Relaxed structures: Ta2W2GeSi7

In Ta2W2GeSi7, one Ge atom in 4 was replaced by Al or As. All runs used one cell of 48 atoms, in which the atoms and the lattice relaxed.

Al substituting for Ge in Ta2W2GeSi7 (Cm), 1 in 4, relaxed in r2SCAN:
48
Lattice="0 9.2182 0 8.0118 4.6091 0.001 -0.0011 -4.6091 -9.1922" pbc="T T T"
Ta 0.011 -2.278 -6.901
Si 1.329 0 -6.866
Ta 3.981 0 -6.896
Ta 0.011 2.278 -6.901
Ge 2.659 2.315 -6.879
Si 5.346 2.268 -6.871
Si 1.272 4.609 -6.873
Ta 4.002 4.609 -6.899
Ge 6.65 4.609 -6.878
Ge 2.659 6.903 -6.879
Si 5.346 6.95 -6.871
Al 6.656 9.218 -6.869
W 0.009 0 -4.562
Si 2.682 0 -4.581
Si 1.323 2.303 -4.551
W 4.017 2.312 -4.558
Si 6.685 2.288 -4.596
Si 2.678 4.609 -4.584
Si 5.326 4.609 -4.552
Si 1.323 6.915 -4.551
W 4.017 6.906 -4.558
Si 6.685 6.93 -4.596
Si 5.333 9.218 -4.588
W 0.028 4.609 -4.54
Si 1.336 0 -2.313
Si 2.682 2.306 -2.313
Si 5.345 2.306 -2.314
Si 1.336 4.609 -2.317
W 4.009 4.609 -2.3
Si 6.682 4.609 -2.312
Si 2.682 6.912 -2.313
Si 5.345 6.913 -2.314
W 8.009 6.914 -2.307
W 4.01 9.218 -2.316
Si 6.681 9.218 -2.315
W 8.009 11.522 -2.307
Si 1.327 2.307 -0.052
Si 1.327 6.911 -0.052
Si 5.329 9.218 -0.053
Ta 0.023 0 -0.037
Ta 4.014 2.3 -0.017
Ta 0.003 4.609 -0.013
Si 2.676 4.609 -0.022
Si 5.344 4.609 -0.014
Ta 4.014 6.918 -0.017
Si 6.678 6.895 -0.003
Si 2.671 9.218 -0.019
Si 6.678 11.542 -0.003

Al substituting for Ge in Ta2W2GeSi7 (Cm), 1 in 4, relaxed in PBEsol:
48
Lattice="0 9.1844 0 8.0179 4.5922 0.0008 -0.0009 -4.5922 -9.1607" pbc="T T T"
Ta 0.011 -2.269 -6.875
Ta 3.986 0 -6.871
Ta 0.011 2.269 -6.875
Ge 2.66 2.306 -6.858
Si 1.275 4.592 -6.851
Ta 4.006 4.592 -6.874
Ge 6.655 4.592 -6.856
Ge 2.66 6.878 -6.858
Si 1.331 0 -6.845
Si 5.349 2.263 -6.85
Si 5.349 6.921 -6.85
Al 6.66 9.184 -6.848
Si 2.682 0 -4.568
Si 6.689 2.282 -4.581
Si 2.677 4.592 -4.571
Si 6.689 6.903 -4.581
Si 5.339 9.184 -4.573
W 0.009 0 -4.547
Si 1.327 2.295 -4.539
W 4.02 2.303 -4.543
W 0.028 4.592 -4.524
Si 5.332 4.592 -4.54
Si 1.327 6.889 -4.539
W 4.02 6.881 -4.543
Si 1.34 0 -2.304
Si 2.682 2.297 -2.303
Si 5.351 2.297 -2.304
Si 1.34 4.592 -2.306
W 4.011 4.592 -2.293
Si 6.685 4.592 -2.302
Si 2.682 6.887 -2.303
Si 5.351 6.888 -2.304
W 8.015 6.889 -2.299
W 4.012 9.184 -2.309
Si 6.684 9.184 -2.305
W 8.015 11.48 -2.299
Ta 0.023 0 -0.038
Si 1.33 2.299 -0.048
Ta 4.017 2.291 -0.018
Ta 0.003 4.592 -0.014
Si 2.677 4.592 -0.019
Si 5.348 4.592 -0.014
Si 1.33 6.886 -0.048
Ta 4.017 6.893 -0.018
Si 6.682 6.871 -0.002
Si 2.672 9.184 -0.016
Si 5.336 9.184 -0.049
Si 6.682 11.497 -0.002

As substituting for Ge in Ta2W2GeSi7 (Cm), 1 in 4, relaxed in r2SCAN:
48
Lattice="0 9.2318 0 7.9861 4.6159 -0.0001 0.0002 -4.6159 -9.2042" pbc="T T T"
Si 1.327 0 -6.886
Ta 4.007 0 -6.897
Ge 2.651 2.299 -6.892
Si 5.305 2.338 -6.881
Ta 7.973 2.287 -6.895
Si 1.37 4.616 -6.886
Ta 3.994 4.616 -6.896
Ge 6.657 4.616 -6.892
Ge 2.651 6.933 -6.892
Si 5.305 6.894 -6.881
Ta 7.973 6.945 -6.895
As 6.662 9.232 -6.896
W 0.015 0 -4.567
Si 2.67 0 -4.591
Si 1.314 2.308 -4.559
W 4.005 2.304 -4.569
Si 6.665 2.32 -4.581
W 0.001 4.616 -4.585
Si 2.673 4.616 -4.589
Si 5.308 4.616 -4.559
Si 1.314 6.924 -4.559
W 4.005 6.928 -4.569
Si 6.665 6.912 -4.581
Si 5.297 9.232 -4.528
Si 1.331 0 -2.316
W 0.001 2.308 -2.318
Si 2.674 2.308 -2.314
Si 5.322 2.308 -2.315
Si 1.332 4.616 -2.313
W 3.991 4.616 -2.323
Si 6.672 4.616 -2.317
W 0.001 6.923 -2.318
Si 2.674 6.924 -2.314
Si 5.322 6.923 -2.315
W 3.99 9.232 -2.311
Si 6.673 9.232 -2.312
Si 5.298 4.616 -0.076
Si 1.315 2.306 -0.05
Ta 4.001 2.311 -0.018
Ta 0.012 4.616 -0.018
Si 2.667 4.616 -0.013
Ta 7.984 4.616 -0.005
Si 1.315 6.925 -0.05
Ta 4.001 6.921 -0.018
Si 6.662 6.936 -0.029
Si 2.669 9.232 -0.015
Si 5.309 9.232 -0.048
Si 6.662 11.528 -0.029

As substituting for Ge in Ta2W2GeSi7 (Cm), 1 in 4, relaxed in PBEsol:
48
Lattice="0 9.1952 0 7.9931 4.5976 -0.0002 0.0003 -4.5976 -9.1704" pbc="T T T"
Si 1.328 0 -6.863
Ta 4.011 0 -6.87
Ge 2.652 2.29 -6.868
Si 5.312 2.326 -6.859
Ta 7.98 2.278 -6.869
Si 1.369 4.598 -6.863
Ta 3.998 4.598 -6.869
Ge 6.661 4.598 -6.868
Ge 2.652 6.905 -6.868
Si 5.312 6.869 -6.859
Ta 7.98 6.917 -6.869
As 6.665 9.195 -6.873
W 0.015 0 -4.551
Si 2.67 0 -4.576
W 4.009 2.295 -4.552
Si 6.667 2.309 -4.567
W 0.001 4.598 -4.569
Si 2.673 4.598 -4.574
W 4.009 6.9 -4.552
Si 6.667 6.886 -4.567
Si 1.318 2.299 -4.546
Si 5.316 4.598 -4.546
Si 1.318 6.897 -4.546
Si 5.307 9.195 -4.518
Si 1.335 0 -2.305
W 0.001 2.299 -2.31
Si 2.673 2.299 -2.304
Si 5.33 2.299 -2.305
Si 1.335 4.598 -2.304
W 3.995 4.598 -2.314
Si 6.674 4.598 -2.306
W 0.001 6.896 -2.31
Si 2.673 6.897 -2.304
Si 5.33 6.896 -2.305
W 3.994 9.195 -2.303
Si 6.675 9.195 -2.301
Si 5.307 4.598 -0.07
Si 1.319 2.298 -0.046
Ta 4.005 2.302 -0.019
Ta 0.011 4.598 -0.019
Si 2.667 4.598 -0.011
Ta 7.991 4.598 -0.006
Si 1.319 6.898 -0.046
Ta 4.005 6.893 -0.019
Si 6.665 6.907 -0.025
Si 2.669 9.195 -0.013
Si 5.317 9.195 -0.044
Si 6.665 11.483 -0.025
